SrAuSnPb (Amm2)

This crystal was modelled from SrAuSn2 (Cmcm) by making a 1 + 1 superlattice of Sn and Pb (001) planes.

Method
r2SCAN: meta-GGA DFT (VASP), gave the structure
PBEsol: plane-wave DFT (VASP), relaxed for itself
PET-OMAD-S: machine-learned potential, relaxed for itself
N12: plane-wave DFT (VASP), relaxed for itself

Computing times, on virtual CPUs of a shared AMD EPYC server
Method | k-points | One run
r2SCAN (VASP) | 9×9×9 | 3.9 min on 8 CPUs
PBEsol (VASP) | 9×9×9 | 3 min on 4 CPUs
N12 (VASP) | 9×9×9 | 2.3 min on 6 CPUs
PET-OMAD-S | n/a | under 1 s on 1 CPU
One run is the wall time to compute the 8-atom cell from scratch, at fixed geometry with those k-points, plus any analysis of its bands, orbitals and charges, which differs between methods.

A machine-learned potential finds that this structure, once disturbed, distorts and gains at least 21 meV per atom. N12 is a nonseparable gradient functional of the Minnesota family, fitted to molecules and solids. The density of states is a broadened average over interpolated bands, and can be 20% or more from the value at the Fermi level itself.

Structure
The crystal is orthorhombic (Amm2). Its primitive cell in POSCAR format:
SrAuSnPb
1.0
-1.0624 4.6384 0
0 0 4.7942
10.5147 -0.0325 0
Sr Pb Sn Au
2 2 2 2
Direct
0.1085 0.75 0.2169
0.892 0.25 0.7841
0.4614 0.75 0.9227
0.7489 0.75 0.4977
0.5409 0.25 0.0818
0.2512 0.25 0.5024
0.3267 0.75 0.6535
0.6704 0.25 0.3409

Properties
Formation energy (eV/atom): r2SCAN gives −0.536, PBEsol gives −0.489, PET-OMAD-S gives −0.481, N12 gives −0.349
Volume per atom (Å³): r2SCAN gives 29.21, PBEsol gives 28.31, PET-OMAD-S gives 28.39, N12 gives 28.59
Density of states within 0.4 eV of E_F (states/eV per atom): r2SCAN gives 0.35, PBEsol gives 0.38, N12 gives 0.42

It has no band gap in r2SCAN.

Stability
At 0 K, PET-OMAD-S finds it unstable, with imaginary vibration at the zone centre (down to 44i cm⁻¹).